Relaxed structures: LaAgZnGa2

In LaAgZnGa2, a fraction x of the Zn atoms was replaced by Hg. Every composition used one cell of 10 atoms with 2 of these sites, and the atoms and the lattice relaxed.

LaAgZnGa2 (F222), relaxed in r2SCAN (our DFT code):
{"group": "F222", "cell": {"a": 6.171, "b": 6.19, "c": 10.636}, "sites": [["Ag", "4c", 0.25, 0.25, 0.25], ["Ga", "8g", 0, 0, 0.3832], ["La", "4a", 0, 0, 0], ["Zn", "4d", 0.25, 0.25, 0.75]]}

LaAgZnGa2 (F222), relaxed in PBEsol (our DFT code):
{"group": "F222", "cell": {"a": 6.106, "b": 6.124, "c": 10.543}, "sites": [["Ag", "4c", 0.25, 0.25, 0.25], ["Ga", "8g", 0, 0, 0.3832], ["La", "4a", 0, 0, 0], ["Zn", "4d", 0.25, 0.25, 0.75]]}

LaAgZnGa2 (F222), relaxed in GAM (VASP):
{"group": "F222", "cell": {"a": 6.241, "b": 6.242, "c": 10.986}, "sites": [["Ag", "4c", 0.25, 0.25, 0.25], ["Ga", "8g", 0, 0, 0.3864], ["La", "4a", 0, 0, 0], ["Zn", "4d", 0.25, 0.25, 0.75]]}

LaAgZnGa2 (F222), relaxed in r2SCAN+SOC (our DFT code):
{"group": "F222", "cell": {"a": 6.168, "b": 6.189, "c": 10.636}, "sites": [["Ag", "4c", 0.25, 0.25, 0.25], ["Ga", "8g", 0, 0, 0.3832], ["La", "4a", 0, 0, 0], ["Zn", "4d", 0.25, 0.25, 0.75]]}

LaAgZnGa2 (F222), relaxed in HSE06 (our DFT code):
{"group": "F222", "cell": {"a": 6.187, "b": 6.209, "c": 10.736}, "sites": [["Ag", "4c", 0.25, 0.25, 0.25], ["Ga", "8g", 0, 0, 0.3841], ["La", "4a", 0, 0, 0], ["Zn", "4d", 0.25, 0.25, 0.75]]}

La2Ag2ZnHgGa4 (C222), relaxed in GAM (VASP):
{"group": "C222", "cell": {"a": 6.332, "b": 11.135, "c": 6.324}, "sites": [["Ag", "2a", 0, 0, 0], ["Ag", "2c", 0, 0.5, 0.5], ["Ga", "8l", 0.239, 0.1384, 0.2595], ["Hg", "2b", 0, 0.5, 0], ["La", "4k", 0.25, 0.25, 0.7506], ["Zn", "2d", 0, 0, 0.5]]}

La2Ag2ZnHgGa4 (C222), relaxed in r2SCAN+SOC (our DFT code):
{"group": "C222", "cell": {"a": 6.261, "b": 10.722, "c": 6.236}, "sites": [["Ag", "2a", 0, 0, 0], ["Ag", "2c", 0, 0.5, 0.5], ["Ga", "8l", 0.2398, 0.3649, 0.2402], ["Hg", "2d", 0, 0, 0.5], ["La", "4k", 0.25, 0.25, 0.7473], ["Zn", "2b", 0, 0.5, 0]]}

La2Ag2ZnHgGa4 (C222), relaxed in HSE06 (our DFT code):
{"group": "C222", "cell": {"a": 6.275, "b": 10.826, "c": 6.251}, "sites": [["Ag", "2a", 0, 0, 0], ["Ag", "2c", 0, 0.5, 0.5], ["Ga", "8l", 0.2406, 0.3642, 0.2413], ["Hg", "2d", 0, 0, 0.5], ["La", "4k", 0.25, 0.25, 0.7479], ["Zn", "2b", 0, 0.5, 0]]}

LaAgHgGa2 (F222), relaxed in r2SCAN (our DFT code):
{"group": "F222", "cell": {"a": 6.309, "b": 6.326, "c": 10.88}, "sites": [["Ag", "4c", 0.25, 0.25, 0.25], ["Ga", "8g", 0, 0, 0.3877], ["Hg", "4d", 0.25, 0.25, 0.75], ["La", "4a", 0, 0, 0]]}

LaAgHgGa2 (F222), relaxed in PBEsol (our DFT code):
{"group": "F222", "cell": {"a": 6.242, "b": 6.256, "c": 10.776}, "sites": [["Ag", "4c", 0.25, 0.25, 0.25], ["Ga", "8g", 0, 0, 0.3873], ["Hg", "4d", 0.25, 0.25, 0.75], ["La", "4a", 0, 0, 0]]}

LaAgHgGa2 (F222), relaxed in GAM (VASP):
{"group": "F222", "cell": {"a": 6.377, "b": 6.378, "c": 11.44}, "sites": [["Ag", "4d", 0.25, 0.25, 0.75], ["Ga", "8g", 0, 0, 0.3914], ["Hg", "4c", 0.25, 0.25, 0.25], ["La", "4a", 0, 0, 0]]}

LaAgHgGa2 (F222), relaxed in HSE06 (our DFT code):
{"group": "F222", "cell": {"a": 6.315, "b": 6.334, "c": 10.944}, "sites": [["Ag", "4c", 0.25, 0.25, 0.25], ["Ga", "8g", 0, 0, 0.3877], ["Hg", "4d", 0.25, 0.25, 0.75], ["La", "4a", 0, 0, 0]]}
